Crystal record: Ba3MnSb3 (Cmce)

The starting structure is that of Sr3AlSb3 (Cmce), with Al replaced by Mn, and Sr replaced by Ba.

VASP relaxed the atoms and the lattice in PBE, with PBE PAW potentials (Mn_pv, Sb, Ba_sv_GW), a 520 eV cutoff, Gaussian smearing of 0.1 eV and 4×4×2 k-points along the computed cell's own vectors. The spins are collinear and spin–orbit coupling is left out, so no moment has an orbital part. An atom's moment is the part within a sphere round it, so the atoms' moments needn't add up to the cell's. In a test, such moments on V to Ni lay typically 0.2 to 0.4 μB from measured ordered moments. In a test, a search of spin orders like the one below ended with antiparallel spins for three in four known antiferromagnets, and with parallel ones for seven in eight ferromagnets.

Computing times, on virtual CPUs of a shared server
Method | k-points | Work | Runs | Total CPU time
PBE (VASP) | 4×4×2 | 1 cell of 28 atoms, relaxed | 4 | 17 h
A total includes any relaxation, mostly from another method's geometry, and further runs for band edges, spin states, other properties or references, whose cells and meshes can differ.

The PBE formation energy is against the pure elements, each relaxed by the same method, and has no fitted corrections. In a test on known compounds, such values lay typically 0.05 eV per atom from measured enthalpies, and over 0.18 in one case of ten. It doesn't show whether the crystal is stable against other compounds.

The crystal is orthorhombic (Cmce). Its 28-atom cell in JSON:
{"lattice_angstrom": [[10.5993, -3.6166, 0.0], [10.5993, 3.6166, 0.0], [0.0, 0.0, 14.2349]], "species": ["Mn", "Mn", "Mn", "Mn", "Sb", "Sb", "Sb", "Sb", "Sb", "Sb", "Sb", "Sb", "Sb", "Sb", "Sb", "Sb", "Ba", "Ba", "Ba", "Ba", "Ba", "Ba", "Ba", "Ba", "Ba", "Ba", "Ba", "Ba"], "fractional": [[0.9165, 0.9165, 0.0], [0.5835, 0.5835, 0.5], [0.0835, 0.0835, 0.0], [0.4165, 0.4165, 0.5], [0.2984, 0.7016, 0.3987], [0.7984, 0.2016, 0.1013], [0.2016, 0.7984, 0.8987], [0.7016, 0.2984, 0.6013], [0.646, 0.0375, 0.8832], [0.4625, 0.854, 0.6168], [0.854, 0.4625, 0.3832], [0.0375, 0.646, 0.1168], [0.354, 0.9625, 0.1168], [0.5375, 0.146, 0.3832], [0.146, 0.5375, 0.6168], [0.9625, 0.354, 0.8832], [0.8157, 0.1843, 0.3519], [0.3157, 0.6843, 0.1481], [0.6843, 0.3157, 0.8519], [0.1843, 0.8157, 0.6481], [0.1307, 0.5214, 0.8696], [0.9786, 0.3693, 0.6304], [0.3693, 0.9786, 0.3696], [0.5214, 0.1307, 0.1304], [0.8693, 0.4786, 0.1304], [0.0214, 0.6307, 0.3696], [0.6307, 0.0214, 0.6304], [0.4786, 0.8693, 0.8696]]}

Spin moments in μB, in the same order of atoms:
PBE: 3.70 3.70 3.70 3.70 −0.07 −0.07 −0.07 −0.07 −0.05 −0.05 −0.05 −0.05 −0.05 −0.05 −0.05 −0.05 0.02 0.02 0.02 0.02 0.01 0.01 0.01 0.01 0.01 0.01 0.01 0.01

Net spin moment of the 28-atom cell: PBE gives 16.00 μB
Formation energy: PBE gives −0.803 eV/atom
Volume: PBE gives 38.98 Å³ per atom

In PBE the state given has parallel spins, and no gap or one of under 0.1 eV. Its spins started with sizes of 4 μB on Mn. The crystal was first relaxed from a start with parallel spins, and two other patterns of signs were then tried at that geometry. The first state is the one given. The nearest other had antiparallel spins that cancel, and lay 38 meV per atom of Mn above it. An order that wasn't tried may lie lower. The relaxation kept the symmetry of the atoms and their starting spins. Any distortions of under 0.02 Å were then averaged out.